Crystal record: ZrMoSi4 (F222)

ZrMoSi4 was derived from TiMoSi4 (F222; itself made from TiSi2 by substitution) by replacing Ti by Zr.

Method
The geometry is from PBEsol (VASP, 500 eV cutoff) under symmetry constraints. Values from the machine-learned potential MACE-MPA-0 follow a separate relaxation.

Computing times, on virtual CPUs of a shared server
Method | k-points | One run
PBEsol (VASP) | 10×10×10 | 3 min on 1 CPU
MACE-MPA-0 | n/a | under 1 s on 1 CPU
One run is the wall time to compute the 6-atom cell from scratch, at fixed geometry with those k-points, plus any analysis of its bands, orbitals and charges, which differs between methods.

The density of states is a broadened average over interpolated bands, and can be 20% or more from the value at the Fermi level itself.

Structure
The crystal is orthorhombic (F222). Its primitive cell in fractional coordinates:
a, b, c = 6.052, 4.962, 4.859 Å; α, β, γ = 76.08°, 52.72°, 51.2°
Si 0.8468 0.1532 0.8468
Si 0.1532 0.8468 0.1532
Si 0.0969 0.4031 0.0969
Si 0.4031 0.0969 0.4031
Zr 0.5 0.5 0.5
Mo 0.75 0.75 0.75

Properties
Method | Formation energy (eV/atom) | Volume per atom (Å³) | Bulk modulus (GPa) | Density of states at E_F (states/eV per atom)
PBEsol | −0.558 | 14.70 | n/a | 0.33
MACE-MPA-0 | −0.416 | 15.03 | 179 | n/a

It has no band gap in PBEsol, and the states at the Fermi level are mainly Mo d and Zr d.

Stability
At 0 K, MACE-MPA-0 finds no imaginary vibration in a supercell of 48 atoms.